Relaxed structures: MgCdTe2

One point defect at a time was put into MgCdTe2: Mg-on-Cd antisite; Te vacancy (next to 4 Cd and 2 Mg). The perfect cell has 48 atoms. Its lattice was held, and the atoms relaxed.

MgCdTe2 (C2/m), relaxed in LDA (CP2K):
{"group": "C2/m", "cell": {"a": 13.984, "b": 4.199, "c": 7.296, "beta": 99.9}, "sites": [["Cd", "4i", 0.1258, 0.5, 0.875], ["Mg", "4i", 0.1235, 0, 0.3747], ["Te", "2a", 0, 0, 0], ["Te", "2d", 0, 0.5, 0.5], ["Te", "4i", 0.2498, 0.5, 0.2545]]}

A neutral Mg-on-Cd antisite in MgCdTe2 (C2/m), 48-atom cell, relaxed in r2SCAN (our DFT code):
48
Lattice="5.7859 6.3781 7.2771 5.7859 -6.3781 7.2771 8.3487 6.3781 -7.2701" pbc="T T T"
Mg 9.596 6.378 -4.542
Te 7.707 4.252 -3.624
Te 10.953 2.13 -1.884
Te 10.968 6.378 -1.861
Cd 9.025 4.252 -0.901
Te 14.111 0 0.013
Te 7.052 2.119 0.011
Te 7.079 6.378 0.009
Cd 5.116 0 0.92
Cd 12.189 2.136 0.897
Cd 5.11 4.251 0.906
Cd 12.176 6.378 0.913
Cd 12.189 10.62 0.897
Te 10.242 0 1.866
Te 3.182 2.113 1.87
Te 10.255 4.237 1.868
Te 10.255 8.519 1.868
Mg 8.321 -2.117 2.732
Mg 8.321 2.117 2.732
Mg 15.38 4.256 2.729
Mg 8.321 6.378 2.728
Mg 15.38 8.5 2.729
Te 6.424 4.251 3.645
Te 6.451 0 3.692
Te 13.493 2.126 3.653
Te 13.483 6.378 3.651
Mg 4.541 -2.119 4.557
Mg 11.597 0 4.552
Mg 4.541 2.119 4.557
Mg 11.583 4.236 4.566
Mg 11.583 8.52 4.566
Te 9.66 -2.101 5.414
Te 9.66 2.101 5.414
Te 16.739 4.248 5.393
Te 9.659 6.378 5.386
Cd 7.746 -4.255 6.38
Mg 7.756 0 6.37
Cd 14.811 2.126 6.376
Cd 7.746 4.255 6.38
Cd 14.819 6.378 6.379
Te 5.817 -2.106 7.274
Te 5.817 2.106 7.274
Te 12.838 4.26 7.288
Cd 10.895 2.127 8.183
Te 8.956 0 9.111
Te 8.968 4.265 9.147
Te 12.21 2.127 10.922
Mg 10.309 0 11.805

A neutral Mg-on-Cd antisite in MgCdTe2 (C2/m), 48-atom cell, relaxed in PBEsol (our DFT code):
48
Lattice="5.7367 6.2976 7.2075 5.7367 -6.2976 7.2075 8.2717 6.2976 -7.1957" pbc="T T T"
Mg 9.505 6.298 -4.495
Te 7.637 4.195 -3.592
Te 10.843 2.103 -1.851
Te 10.849 6.298 -1.839
Cd 8.942 4.199 -0.891
Te 13.988 0 0.012
Te 6.993 2.091 0.009
Te 7.014 6.298 0.006
Cd 5.069 0 0.915
Cd 12.081 2.106 0.896
Cd 5.066 4.195 0.903
Cd 12.066 6.298 0.912
Cd 12.081 10.49 0.896
Te 10.166 0 1.861
Te 3.165 2.091 1.855
Te 10.172 4.184 1.853
Te 10.172 8.411 1.853
Mg 8.245 -2.092 2.709
Mg 8.245 2.092 2.709
Mg 15.239 4.204 2.709
Mg 8.249 6.298 2.705
Mg 15.239 8.392 2.709
Te 6.389 0 3.647
Te 13.374 2.102 3.615
Te 6.371 4.198 3.61
Te 13.363 6.298 3.618
Mg 4.502 -2.094 4.511
Mg 11.501 0 4.51
Mg 4.502 2.094 4.511
Mg 11.482 4.186 4.521
Mg 11.482 8.41 4.521
Te 9.568 6.298 5.347
Te 9.57 -2.081 5.366
Te 9.57 2.081 5.366
Te 16.58 4.195 5.356
Cd 7.676 -4.197 6.317
Mg 7.698 0 6.309
Cd 14.679 2.099 6.316
Cd 7.676 4.197 6.317
Cd 14.686 6.298 6.32
Te 5.76 -2.078 7.201
Te 5.76 2.078 7.201
Te 12.73 4.206 7.216
Cd 10.803 2.102 8.11
Te 8.893 0 9.033
Te 8.902 4.207 9.062
Te 12.108 2.099 10.818
Mg 10.226 0 11.692

A neutral Mg-on-Cd antisite in MgCdTe2 (C2/m), 48-atom cell, relaxed in LDA (CP2K):
48
Lattice="5.7287 6.2992 7.1935 5.7287 -6.2992 7.1935 8.2549 6.2992 -7.1777" pbc="T T T"
Mg 9.507 6.299 -4.488
Te 7.622 4.2 -3.582
Te 10.813 2.105 -1.823
Te 10.819 6.299 -1.816
Cd 8.909 4.201 -0.889
Te 13.966 0 0.017
Te 6.98 2.096 0.01
Te 7.006 6.299 0.019
Cd 5.077 0 0.912
Cd 12.069 2.096 0.905
Cd 5.074 4.201 0.904
Cd 12.067 6.299 0.913
Cd 12.069 10.503 0.905
Te 10.152 0 1.844
Te 3.17 2.093 1.828
Te 10.17 4.188 1.835
Te 10.17 8.41 1.835
Mg 8.246 -2.1 2.698
Mg 8.246 2.1 2.698
Mg 15.225 4.199 2.704
Mg 8.26 6.299 2.711
Mg 15.225 8.399 2.704
Te 6.374 0 3.628
Te 13.351 2.099 3.611
Te 6.361 4.2 3.607
Te 13.346 6.299 3.615
Mg 4.48 -2.096 4.498
Mg 11.472 0 4.517
Mg 4.48 2.096 4.498
Mg 11.456 4.19 4.512
Mg 11.456 8.409 4.512
Te 9.548 -2.083 5.371
Te 9.548 2.083 5.371
Te 16.541 4.195 5.37
Te 9.546 6.299 5.36
Cd 7.648 -4.195 6.301
Mg 7.654 0 6.297
Cd 14.638 2.098 6.305
Cd 7.648 4.195 6.301
Cd 14.644 6.299 6.309
Te 5.743 -2.087 7.191
Te 5.743 2.087 7.191
Te 12.709 4.203 7.203
Cd 10.802 2.099 8.098
Te 8.891 0 9.009
Te 8.898 4.206 9.022
Te 12.09 2.099 10.801
Mg 10.195 0 11.677

A neutral Te vacancy (next to 4 Cd and 2 Mg) in MgCdTe2 (C2/m), 48-atom cell, relaxed in r2SCAN (our DFT code):
{"group": "C2/m", "cell": {"a": 18.594, "b": 12.756, "c": 14.135, "beta": 128.52}, "sites": [["Cd", "4i", 0.0597, 0, 0.687], ["Cd", "4i", 0.0689, 0.5, 0.1911], ["Cd", "8j", 0.0615, 0.3327, 0.6872], ["Cd", "8j", 0.0664, 0.1802, 0.2028], ["Mg", "4i", 0.1882, 0.5, 0.5714], ["Mg", "4i", 0.2076, 0, 0.0698], ["Mg", "8j", 0.1868, 0.167, 0.5636], ["Mg", "8j", 0.1875, 0.3334, 0.0636], ["Te", "2d", 0, 0.5, 0.5], ["Te", "4g", 0, 0.3264, 0], ["Te", "4h", 0, 0.1676, 0.5], ["Te", "4i", 0.1201, 0.5, 0.8796], ["Te", "4i", 0.1266, 0, 0.3694], ["Te", "4i", 0.2478, 0, 0.7464], ["Te", "8j", 0.1272, 0.1637, 0.8833], ["Te", "8j", 0.1337, 0.3369, 0.3892], ["Te", "8j", 0.2444, 0.1639, 0.2413]]}

A neutral Te vacancy (next to 4 Cd and 2 Mg) in MgCdTe2 (C2/m), 48-atom cell, relaxed in PBEsol (our DFT code):
{"group": "C2/m", "cell": {"a": 18.424, "b": 12.595, "c": 14.008, "beta": 128.57}, "sites": [["Cd", "4i", 0.059, 0, 0.6865], ["Cd", "4i", 0.0695, 0.5, 0.191], ["Cd", "8j", 0.0617, 0.3328, 0.6877], ["Cd", "8j", 0.0665, 0.1798, 0.2021], ["Mg", "4i", 0.1878, 0.5, 0.5717], ["Mg", "4i", 0.2062, 0, 0.0691], ["Mg", "8j", 0.1868, 0.1674, 0.5634], ["Mg", "8j", 0.188, 0.3345, 0.0635], ["Te", "2d", 0, 0.5, 0.5], ["Te", "4g", 0, 0.3273, 0], ["Te", "4h", 0, 0.168, 0.5], ["Te", "4i", 0.1187, 0.5, 0.877], ["Te", "4i", 0.1264, 0, 0.3685], ["Te", "4i", 0.2466, 0, 0.746], ["Te", "8j", 0.126, 0.1639, 0.8816], ["Te", "8j", 0.1328, 0.3377, 0.3877], ["Te", "8j", 0.2443, 0.1646, 0.2412]]}

A neutral Te vacancy (next to 4 Cd and 2 Mg) in MgCdTe2 (C2/m), 48-atom cell, relaxed in LDA (CP2K):
{"group": "C2/m", "cell": {"a": 18.392, "b": 12.598, "c": 13.984, "beta": 128.6}, "sites": [["Cd", "4i", 0.0596, 0, 0.6857], ["Cd", "4i", 0.0691, 0.5, 0.1913], ["Cd", "8j", 0.0618, 0.333, 0.6866], ["Cd", "8j", 0.0666, 0.179, 0.2001], ["Mg", "4i", 0.1888, 0.5, 0.5713], ["Mg", "4i", 0.2036, 0, 0.0666], ["Mg", "8j", 0.1871, 0.3337, 0.0612], ["Mg", "8j", 0.1875, 0.1667, 0.5639], ["Te", "2d", 0, 0.5, 0.5], ["Te", "4g", 0, 0.3274, 0], ["Te", "4h", 0, 0.1677, 0.5], ["Te", "4i", 0.1187, 0.5, 0.8758], ["Te", "4i", 0.1247, 0, 0.3655], ["Te", "4i", 0.2476, 0, 0.7466], ["Te", "8j", 0.1248, 0.1638, 0.8792], ["Te", "8j", 0.1314, 0.3368, 0.3863], ["Te", "8j", 0.2446, 0.1644, 0.2407]]}
